Relaxed structures: In3Ga2Al3N8

A uniaxial stress strained In3Ga2Al3N8 along [11-20]. Positive strain is tensile. Indices refer to the conventional cell of the ordered crystal (P3m1). The atoms and the rest of the lattice relaxed, so that the only stress is the imposed one.

In3Ga2Al3N8 (P3m1), relaxed in PBE (VASP):
{"group": "P3m1", "cell": {"a": 3.312, "c": 21.708}, "sites": [["Al", "1b", "1/3", "2/3", 0.5028], ["Al", "1c", "2/3", "1/3", 0.1292], ["Al", "1c", "2/3", "1/3", 0.6156], ["Ga", "1b", "1/3", "2/3", 0.013], ["Ga", "1b", "1/3", "2/3", 0.2457], ["In", "1b", "1/3", "2/3", 0.7425], ["In", "1c", "2/3", "1/3", 0.3756], ["In", "1c", "2/3", "1/3", 0.883], ["N", "1b", "1/3", "2/3", 0.104], ["N", "1b", "1/3", "2/3", 0.3354], ["N", "1b", "1/3", "2/3", 0.59], ["N", "1b", "1/3", "2/3", 0.8423], ["N", "1c", "2/3", "1/3", 0.2167], ["N", "1c", "2/3", "1/3", 0.4775], ["N", "1c", "2/3", "1/3", 0.7022], ["N", "1c", "2/3", "1/3", 0.9844]]}

In3Ga2Al3N8 (P3m1), -2.4% uniaxial strain along [11-20], relaxed in PBE (VASP):
{"group": "Cm", "cell": {"a": 5.779, "b": 3.232, "c": 21.805, "beta": 90.01}, "sites": [["Al", "2a", 0.1663, 0.5, 0.5029], ["Al", "2a", 0.3333, 0, 0.6158], ["Al", "2a", 0.3334, 0, 0.1294], ["Ga", "2a", 0.1659, 0.5, 0.0133], ["Ga", "2a", 0.1663, 0.5, 0.2459], ["In", "2a", 0.1648, 0.5, 0.7429], ["In", "2a", 0.3354, 0, 0.8835], ["In", "2a", 0.3355, 0, 0.376], ["N", "2a", 0.1633, 0.5, 0.335], ["N", "2a", 0.1633, 0.5, 0.842], ["N", "2a", 0.1641, 0.5, 0.1038], ["N", "2a", 0.1641, 0.5, 0.5897], ["N", "2a", 0.3355, 0, 0.4773], ["N", "2a", 0.3358, 0, 0.9843], ["N", "2a", 0.3361, 0, 0.2164], ["N", "2a", 0.3369, 0, 0.7018]]}

In3Ga2Al3N8 (P3m1), -1.2% uniaxial strain along [11-20], relaxed in PBE (VASP):
{"group": "Cm", "cell": {"a": 5.758, "b": 3.272, "c": 21.757, "beta": 90.0}, "sites": [["Al", "2a", 0.1665, 0.5, 0.5028], ["Al", "2a", 0.3333, 0, 0.1293], ["Al", "2a", 0.3333, 0, 0.6157], ["Ga", "2a", 0.1663, 0.5, 0.0131], ["Ga", "2a", 0.1665, 0.5, 0.2458], ["In", "2a", 0.1657, 0.5, 0.7427], ["In", "2a", 0.3343, 0, 0.8832], ["In", "2a", 0.3344, 0, 0.3758], ["N", "2a", 0.1649, 0.5, 0.8422], ["N", "2a", 0.1649, 0.5, 0.3352], ["N", "2a", 0.1653, 0.5, 0.1039], ["N", "2a", 0.1654, 0.5, 0.5898], ["N", "2a", 0.3345, 0, 0.4774], ["N", "2a", 0.3346, 0, 0.9844], ["N", "2a", 0.3347, 0, 0.2166], ["N", "2a", 0.3352, 0, 0.702]]}

In3Ga2Al3N8 (P3m1), +1.2% uniaxial strain along [11-20], relaxed in PBE (VASP):
{"group": "Cm", "cell": {"a": 5.714, "b": 3.351, "c": 21.658, "beta": 90.0}, "sites": [["Al", "2a", 0.1666, 0.5, 0.1291], ["Al", "2a", 0.1667, 0.5, 0.6155], ["Al", "2a", 0.3333, 0, 0.5027], ["Ga", "2a", 0.3331, 0, 0.0129], ["Ga", "2a", 0.3332, 0, 0.2456], ["In", "2a", 0.1676, 0.5, 0.8827], ["In", "2a", 0.1677, 0.5, 0.3754], ["In", "2a", 0.3324, 0, 0.7423], ["N", "2a", 0.1678, 0.5, 0.4777], ["N", "2a", 0.1679, 0.5, 0.9845], ["N", "2a", 0.1681, 0.5, 0.2168], ["N", "2a", 0.1685, 0.5, 0.7024], ["N", "2a", 0.3315, 0, 0.8424], ["N", "2a", 0.3315, 0, 0.3356], ["N", "2a", 0.332, 0, 0.1041], ["N", "2a", 0.3321, 0, 0.5901]]}

In3Ga2Al3N8 (P3m1), +2.4% uniaxial strain along [11-20], relaxed in PBE (VASP):
{"group": "Cm", "cell": {"a": 5.692, "b": 3.391, "c": 21.606, "beta": 90.0}, "sites": [["Al", "2a", 0.1665, 0.5, 0.129], ["Al", "2a", 0.1666, 0.5, 0.6155], ["Al", "2a", 0.3333, 0, 0.5027], ["Ga", "2a", 0.3329, 0, 0.0127], ["Ga", "2a", 0.3331, 0, 0.2456], ["In", "2a", 0.1685, 0.5, 0.8825], ["In", "2a", 0.1688, 0.5, 0.3752], ["In", "2a", 0.3314, 0, 0.7421], ["N", "2a", 0.169, 0.5, 0.4778], ["N", "2a", 0.1692, 0.5, 0.9846], ["N", "2a", 0.1695, 0.5, 0.217], ["N", "2a", 0.1705, 0.5, 0.7026], ["N", "2a", 0.3296, 0, 0.8426], ["N", "2a", 0.3297, 0, 0.3358], ["N", "2a", 0.3307, 0, 0.1042], ["N", "2a", 0.3309, 0, 0.5903]]}

In3Ga2Al3N8 (P3m1), +2.4% uniaxial strain along [11-20], other dimensions held, relaxed in PBE (VASP):
{"group": "Cm", "cell": {"a": 5.736, "b": 3.391, "c": 21.708, "beta": 90.0}, "sites": [["Al", "2a", 0.1665, 0.5, 0.1291], ["Al", "2a", 0.1666, 0.5, 0.6156], ["Al", "2a", 0.3335, 0, 0.5027], ["Ga", "2a", 0.3331, 0, 0.0127], ["Ga", "2a", 0.3333, 0, 0.2456], ["In", "2a", 0.1678, 0.5, 0.8824], ["In", "2a", 0.1682, 0.5, 0.3752], ["In", "2a", 0.3319, 0, 0.7421], ["N", "2a", 0.1684, 0.5, 0.4777], ["N", "2a", 0.1685, 0.5, 0.9845], ["N", "2a", 0.1687, 0.5, 0.2169], ["N", "2a", 0.1694, 0.5, 0.7026], ["N", "2a", 0.3303, 0, 0.8426], ["N", "2a", 0.3307, 0, 0.3358], ["N", "2a", 0.3315, 0, 0.1041], ["N", "2a", 0.3317, 0, 0.5903]]}
